Computed properties of Hf3ZrTi4As4 (Amm2)

Hf3ZrTi4As4 was modelled from ZrTiAs (I4/mmm) by replacing 75% of the Zr by Hf in an ordered pattern.

Method
We optimised the atoms and lattice with plane-wave r2SCAN, keeping the symmetry. For comparison we relaxed it with the hybrid HSE06 and PBEsol.

Computing times, on virtual CPUs of a shared AMD EPYC server
Method | k-points | One run
r2SCAN | 7×7×7 | 5.1 min on 1 CPU
PBEsol | 7×7×7 | 3.6 min on 1 CPU
HSE06 | 7×7×7 | 2 min on 16 CPUs
One run is the wall time to compute the 12-atom cell from scratch, at fixed geometry with those k-points, plus any analysis of its bands, orbitals and charges, which differs between methods.

HSE06 tends to make a metal's bands too wide and its moments too large, so a GGA is often nearer to measurement. The density of states is a broadened average over interpolated bands, and can be 20% or more from the value at the Fermi level itself.

Properties
Property | r2SCAN | HSE06 | PBEsol
Formation energy (eV/atom) | −1.026 | −1.054 | −0.991
Volume per atom (Å³) | 17.35 | 17.25 | 16.92
Bulk modulus (GPa) | 150 | n/a | 153
Density of states within 0.4 eV of E_F (states/eV per atom) | 0.52 | 0.41 | 0.56
Shear modulus (GPa) | 77 | n/a | 76
Debye temperature from elasticity (K) | 375 | n/a | 372

It has no band gap in r2SCAN, and the states at the Fermi level are mainly Ti d and Hf d. It has none in HSE06 either.

Stability
At 0 K, PBEsol finds no imaginary vibration at the zone centre, though the machine-learned potential PET-OMAD-S finds it unstable, with imaginary vibration at the zone centre (down to 30i cm⁻¹).

Structure
The crystal is orthorhombic (Amm2). Its primitive cell in extended XYZ format, in Å:
12
Lattice="3.7554 3.7554 0 3.7554 -3.7554 0 1.8777 1.8777 -7.3813" pbc="T T T"
Ti 5.634 3.753 -7.379
Ti 5.632 0.002 -7.379
Ti 7.509 1.878 -7.379
Ti 3.758 1.877 -7.379
As 1.878 1.878 -1.922
As 5.633 1.878 -1.922
As 3.755 0 -5.452
As 3.755 3.755 -5.464
Hf 1.878 1.878 -4.735
Hf 5.633 1.878 -4.734
Hf 3.755 0 -2.646
Zr 3.755 3.755 -2.66